Relaxed structures: HfTi3N4

In HfTi3N4, every Hf atom was replaced by Zr or Nb. Each began in the structure of HfTi3N4, and the atoms and the lattice relaxed within its symmetry.

HfTi3N4 (Cmmm), relaxed in PBE (SIESTA):
{"group": "Cmmm", "cell": {"a": 6.133, "b": 8.69, "c": 3.08}, "sites": [["Hf", "2a", 0, 0, 0], ["N", "4h", 0.2427, 0.5, 0.5], ["N", "4i", 0, 0.2538, 0], ["Ti", "2b", 0, 0.5, 0], ["Ti", "4f", 0.25, 0.25, 0.5]]}

ZrTi3N4 (Cmmm), relaxed in LDA (Quantum ESPRESSO):
{"group": "Cmmm", "cell": {"a": 6.038, "b": 8.545, "c": 3.022}, "sites": [["N", "4h", 0.2369, 0.5, 0.5], ["N", "4i", 0, 0.2564, 0], ["Ti", "2b", 0, 0.5, 0], ["Ti", "4f", 0.25, 0.25, 0.5], ["Zr", "2a", 0, 0, 0]]}

NbTi3N4 (Cmmm), relaxed in PBE (SIESTA):
{"group": "Cmmm", "cell": {"a": 6.102, "b": 8.602, "c": 3.041}, "sites": [["N", "4h", 0.241, 0.5, 0.5], ["N", "4i", 0, 0.2541, 0], ["Nb", "2a", 0, 0, 0], ["Ti", "2b", 0, 0.5, 0], ["Ti", "4f", 0.25, 0.25, 0.5]]}

NbTi3N4 (Cmmm), held on the lattice of HfTi3N4, relaxed in PBEsol (our DFT code):
{"group": "Cmmm", "cell": {"a": 6.056, "b": 8.58, "c": 3.04}, "sites": [["N", "4h", 0.2415, 0.5, 0.5], ["N", "4i", 0, 0.2539, 0], ["Nb", "2a", 0, 0, 0], ["Ti", "2b", 0, 0.5, 0], ["Ti", "4f", 0.25, 0.25, 0.5]]}

NbTi3N4 (Cmmm), held on the lattice of HfTi3N4, relaxed in r2SCAN (our DFT code):
{"group": "Cmmm", "cell": {"a": 6.094, "b": 8.637, "c": 3.061}, "sites": [["N", "4h", 0.2411, 0.5, 0.5], ["N", "4i", 0, 0.2539, 0], ["Nb", "2a", 0, 0, 0], ["Ti", "2b", 0, 0.5, 0], ["Ti", "4f", 0.25, 0.25, 0.5]]}

NbTi3N4 (Cmmm), held on the lattice of HfTi3N4, relaxed in PBE (SIESTA):
{"group": "Cmmm", "cell": {"a": 6.133, "b": 8.69, "c": 3.08}, "sites": [["N", "4h", 0.2416, 0.5, 0.5], ["N", "4i", 0, 0.2538, 0], ["Nb", "2a", 0, 0, 0], ["Ti", "2b", 0, 0.5, 0], ["Ti", "4f", 0.25, 0.25, 0.5]]}
